Relaxed structures: Na3SbS4

Films of Na3SbS4 with (001) faces were cut to different thicknesses. Each has the bulk's composition, and bare surfaces. Indices refer to the conventional cell of the ordered crystal (I-43m). The in-plane lattice was held at the bulk's, and all atoms relaxed.

The (001) surface of Na3SbS4 (I-43m), 14.2 Å film, relaxed in r2SCAN (VASP):
32
Lattice="7.1641 0 0 0 7.1641 0 0 0 26.3731" pbc="T T F"
S 2.158 2.158 6.409
S 5.006 5.006 6.409
Sb 3.582 3.582 7.592
Na 3.582 0 7.702
Na 0 3.582 7.702
Na 0 0 8.016
S 4.963 2.201 8.95
S 2.201 4.963 8.95
S 1.354 1.354 10.086
S 5.81 5.81 10.086
Na 3.582 3.582 11.264
Na 3.582 0 11.396
Na 0 3.582 11.396
Sb 0 0 11.452
S 5.798 1.366 12.777
S 1.366 5.798 12.777
S 2.216 2.216 13.596
S 4.948 4.948 13.596
Sb 3.582 3.582 14.921
Na 3.582 0 14.978
Na 0 3.582 14.978
Na 0 0 15.109
S 4.936 2.228 16.287
S 2.228 4.936 16.287
S 1.381 1.381 17.423
S 5.783 5.783 17.423
Na 3.582 3.582 18.358
Na 3.582 0 18.671
Na 0 3.582 18.671
Sb 0 0 18.781
S 5.74 1.424 19.964
S 1.424 5.74 19.964
